Tetragonal Zr2Ti3WC6 from first principles

This crystal was modelled from Zr2Ti3VC6 (P4/mmm; itself made from ZrTiC2 by substitution) by replacing V by W.

Method
Structure relaxed by r2SCAN in our DFT code. Relaxed separately: the hybrid HSE06 (our DFT code) and PBEsol (our DFT code).

Computing times, on virtual CPUs of a shared Intel Xeon server
Method | k-points | One run
r2SCAN (our DFT code) | 10×10×2 | 53 s on 1 CPU
r2SCAN (VASP) | 10×10×2 | not given
PBEsol (our DFT code) | 10×10×2 | 37 s on 1 CPU
r2SCAN+SOC (our DFT code) | 10×10×2 | 2 min on 1 CPU
HSE06 (our DFT code) | 10×10×2 | 66 s on 4 CPUs
One run is the wall time to compute the 12-atom cell from scratch, at fixed geometry with those k-points, plus any analysis of its bands, orbitals and charges, which differs between methods.

The formation energy's elemental references include diamond-cubic C. HSE06 tends to make a metal's bands too wide and its moments too large, so a GGA is often nearer to measurement. The density of states is a broadened average over interpolated bands, and can be 20% or more from the value at the Fermi level itself.

Properties
Property | r2SCAN | HSE06 | PBEsol
Formation energy (eV/atom) | −0.800 | −0.754 | −0.711
Volume per atom (Å³) | 11.18 | 11.01 | 10.92
Bulk modulus (GPa) | n/a | n/a | 269
Density of states within 0.4 eV of E_F (states/eV per atom) | 0.28 | 0.23 | 0.29
Shear modulus (GPa) | n/a | n/a | 194
Debye temperature from elasticity (K) | n/a | n/a | 760

It has no band gap in r2SCAN, and the states at the Fermi level are mainly C p, Ti d and W d. It has none in HSE06 either. GAM in the program VASP disagrees on the formation energy, giving −0.035 eV/atom.

Stability
At 0 K, PBEsol finds an imaginary vibration in a supercell of 384 atoms, which may only come from too few k-points.

Structure
data_Zr2Ti3WC6
_symmetry_space_group_name_H-M 'P4/mmm'
_symmetry_Int_Tables_number 123
_cell_length_a 3.167
_cell_length_b 3.167
_cell_length_c 13.377
_cell_angle_alpha 90
_cell_angle_beta 90
_cell_angle_gamma 90
loop_
_atom_site_label
_atom_site_fract_x
_atom_site_fract_y
_atom_site_fract_z
C1 0 0 0.3286
C2 0.5 0.5 0.1575
C3 0 0 0
C4 0.5 0.5 0.5
Ti1 0 0 0.1622
Ti2 0 0 0.5
W1 0.5 0.5 0
Zr1 0.5 0.5 0.3303